Relaxed structures: HfRh4Zn2Ga

One point defect at a time was put into HfRh4Zn2Ga: Hf-on-Rh antisite; Hf vacancy. The perfect cell has 32 atoms. Its lattice was held, and the atoms relaxed.

HfRh4Zn2Ga (P4/mmm), relaxed in PBEsol:
{"group": "P4/mmm", "cell": {"a": 4.274, "c": 6.139}, "sites": [["Ga", "1d", 0.5, 0.5, 0.5], ["Hf", "1a", 0, 0, 0], ["Rh", "4i", 0, 0.5, 0.2621], ["Zn", "1b", 0, 0, 0.5], ["Zn", "1c", 0.5, 0.5, 0]]}

A neutral Hf-on-Rh antisite in HfRh4Zn2Ga (P4/mmm), 32-atom cell, relaxed in r2SCAN:
32
Lattice="0 8.5885 0 -8.5885 0 0 4.2942 4.2942 6.1594" pbc="T T T"
Hf -4.294 4.315 0.013
Zn -6.389 6.441 0.029
Zn -2.199 6.441 0.029
Hf -4.294 8.568 0.013
Rh -4.294 2.147 1.583
Rh -6.502 4.239 1.601
Rh -2.087 4.239 1.601
Rh -4.294 6.441 1.635
Rh 0 6.441 1.609
Rh -6.502 8.644 1.601
Rh -2.087 8.644 1.601
Hf 0 2.147 1.736
Zn -4.294 4.317 3.045
Zn -4.294 8.565 3.045
Zn 0 4.421 3.139
Ga -6.418 6.441 3.055
Ga -2.171 6.441 3.055
Zn 0 8.462 3.139
Ga -6.292 10.736 3.169
Ga -2.296 10.736 3.169
Rh 0 10.736 4.435
Rh -2.138 4.3 4.538
Rh 2.138 4.3 4.538
Rh -2.138 8.583 4.538
Rh 2.138 8.583 4.538
Rh -4.294 6.441 4.592
Rh 0 6.441 4.586
Rh -4.294 10.736 4.562
Zn -2.117 6.441 6.1
Zn 2.117 6.441 6.1
Hf -4.294 8.676 6.078
Hf -4.294 12.795 6.078

A neutral Hf-on-Rh antisite in HfRh4Zn2Ga (P4/mmm), 32-atom cell, relaxed in PBEsol:
32
Lattice="0 8.5477 0 -8.5477 0 0 4.2739 4.2739 6.1389" pbc="T T T"
Hf -4.274 4.296 0.013
Zn -6.361 6.411 0.027
Zn -2.187 6.411 0.027
Hf -4.274 8.526 0.013
Rh -4.274 2.137 1.578
Rh -6.468 4.22 1.597
Rh -2.08 4.22 1.597
Rh -4.274 6.411 1.631
Rh 0 6.411 1.605
Rh -6.468 8.601 1.597
Rh -2.08 8.601 1.597
Hf 0 2.137 1.724
Zn -4.274 4.294 3.037
Ga -6.39 6.411 3.046
Ga -2.158 6.411 3.046
Zn -4.274 8.528 3.037
Zn 0 4.393 3.127
Zn 0 8.429 3.127
Ga -6.268 10.685 3.155
Ga -2.28 10.685 3.155
Rh 0 10.685 4.422
Rh -2.128 4.28 4.522
Rh 2.128 4.28 4.522
Rh -2.128 8.542 4.522
Rh 2.128 8.542 4.522
Rh -4.274 10.685 4.549
Rh -4.274 6.411 4.571
Rh 0 6.411 4.57
Zn -2.108 6.411 6.083
Zn 2.108 6.411 6.083
Hf -4.274 8.631 6.059
Hf -4.274 12.738 6.059

A neutral Hf vacancy in HfRh4Zn2Ga (P4/mmm), 32-atom cell, relaxed in r2SCAN:
{"group": "I4/mmm", "cell": {"a": 8.588, "c": 12.319}, "sites": [["Ga", "8f", 0.25, 0.25, 0.25], ["Hf", "2b", 0, 0, 0.5], ["Hf", "4c", 0, 0.5, 0], ["Rh", "16n", 0, 0.2466, 0.1282], ["Rh", "16n", 0, 0.249, 0.369], ["Zn", "4d", 0, 0.5, 0.25], ["Zn", "4e", 0, 0, 0.2465], ["Zn", "8h", 0.2458, 0.2458, 0]]}

A neutral Hf vacancy in HfRh4Zn2Ga (P4/mmm), 32-atom cell, relaxed in PBEsol:
{"group": "I4/mmm", "cell": {"a": 8.548, "c": 12.278}, "sites": [["Ga", "8f", 0.25, 0.25, 0.25], ["Hf", "2b", 0, 0, 0.5], ["Hf", "4c", 0, 0.5, 0], ["Rh", "16n", 0, 0.2458, 0.1277], ["Rh", "16n", 0, 0.2491, 0.3688], ["Zn", "4d", 0, 0.5, 0.25], ["Zn", "4e", 0, 0, 0.2469], ["Zn", "8h", 0.2465, 0.2465, 0]]}
